Relaxed structures: AuSb

In AuSb, one Sb atom in 14 was replaced by Sn or Bi. All runs used one cell of 28 atoms, in which the atoms and the lattice relaxed.

AuSb (R-3m), relaxed in PBEsol (VASP):
{"group": "R-3m", "cell": {"a": 4.108, "c": 18.845}, "sites": [["Au", "6c", 0, 0, 0.1293], ["Sb", "6c", 0, 0, 0.3917]]}

Sn substituting for Sb in AuSb (R-3m), 1 in 14, relaxed in r2SCAN (VASP):
{"group": "R3", "cell": {"a": 10.89, "c": 19.253}, "sites": [["Au", "3a", 0, 0, 0.7286], ["Au", "3a", 0, 0, 0.9852], ["Au", "9b", 0.0471, 0.8088, 0.3949], ["Au", "9b", 0.0482, 0.8101, 0.6513], ["Au", "9b", 0.1411, 0.4274, 0.9865], ["Au", "9b", 0.1471, 0.4288, 0.7298], ["Sb", "3a", 0, 0, 0.4642], ["Sb", "9b", 0.0499, 0.8097, 0.9142], ["Sb", "9b", 0.0531, 0.8115, 0.1348], ["Sb", "9b", 0.1421, 0.4258, 0.247], ["Sb", "9b", 0.1425, 0.4284, 0.4664], ["Sn", "3a", 0, 0, 0.2475]]}

Sn substituting for Sb in AuSb (R-3m), 1 in 14, relaxed in PBEsol (VASP):
{"group": "R3", "cell": {"a": 10.862, "c": 18.897}, "sites": [["Au", "3a", 0, 0, 0.7275], ["Au", "3a", 0, 0, 0.9859], ["Au", "9b", 0.0475, 0.8089, 0.3938], ["Au", "9b", 0.0482, 0.8103, 0.6524], ["Au", "9b", 0.1409, 0.4265, 0.9876], ["Au", "9b", 0.1471, 0.429, 0.7288], ["Sb", "3a", 0, 0, 0.4628], ["Sb", "9b", 0.049, 0.8092, 0.9155], ["Sb", "9b", 0.0525, 0.8113, 0.133], ["Sb", "9b", 0.1421, 0.4262, 0.2487], ["Sb", "9b", 0.1426, 0.4286, 0.4649], ["Sn", "3a", 0, 0, 0.2494]]}

Bi substituting for Sb in AuSb (R-3m), 1 in 14, relaxed in r2SCAN (VASP):
{"group": "R3", "cell": {"a": 10.934, "c": 19.21}, "sites": [["Au", "3a", 0, 0, 0.7287], ["Au", "3a", 0, 0, 0.9849], ["Au", "9b", 0.046, 0.8081, 0.6521], ["Au", "9b", 0.0511, 0.814, 0.3947], ["Au", "9b", 0.1389, 0.4211, 0.9872], ["Au", "9b", 0.1487, 0.4298, 0.73], ["Bi", "3a", 0, 0, 0.2465], ["Sb", "3a", 0, 0, 0.4671], ["Sb", "9b", 0.0467, 0.8093, 0.9133], ["Sb", "9b", 0.0535, 0.8074, 0.1321], ["Sb", "9b", 0.1415, 0.4287, 0.2483], ["Sb", "9b", 0.1416, 0.4303, 0.4665]]}

Bi substituting for Sb in AuSb (R-3m), 1 in 14, relaxed in PBEsol (VASP):
{"group": "R3", "cell": {"a": 10.903, "c": 18.864}, "sites": [["Au", "3a", 0, 0, 0.7277], ["Au", "3a", 0, 0, 0.9858], ["Au", "9b", 0.0458, 0.8082, 0.6532], ["Au", "9b", 0.0512, 0.8144, 0.3936], ["Au", "9b", 0.1392, 0.4207, 0.9883], ["Au", "9b", 0.1491, 0.4299, 0.729], ["Bi", "3a", 0, 0, 0.2481], ["Sb", "3a", 0, 0, 0.4658], ["Sb", "9b", 0.046, 0.8088, 0.9149], ["Sb", "9b", 0.0539, 0.8077, 0.1306], ["Sb", "9b", 0.1412, 0.4284, 0.2499], ["Sb", "9b", 0.1414, 0.4297, 0.4648]]}
